Relaxed structures: Ti4Ni3P8

In Ti4Ni3P8, every Ti atom was replaced by Zr, Nb or Hf. Each began in the structure of Ti4Ni3P8, and the atoms and the lattice relaxed within its symmetry.

Hf4Ni3P8 (P-4m2), held on the lattice of Ti4Ni3P8, relaxed in PBE (VASP):
{"group": "P-4m2", "cell": {"a": 3.479, "c": 16.891}, "sites": [["Hf", "2g", 0, 0.5, 0.362], ["Hf", "2g", 0, 0.5, 0.8728], ["Ni", "1b", 0.5, 0.5, 0], ["Ni", "1c", 0.5, 0.5, 0.5], ["Ni", "1d", 0, 0, 0.5], ["P", "2e", 0, 0, 0.2446], ["P", "2f", 0.5, 0.5, 0.2447], ["P", "2g", 0, 0.5, 0.073], ["P", "2g", 0, 0.5, 0.5836]]}
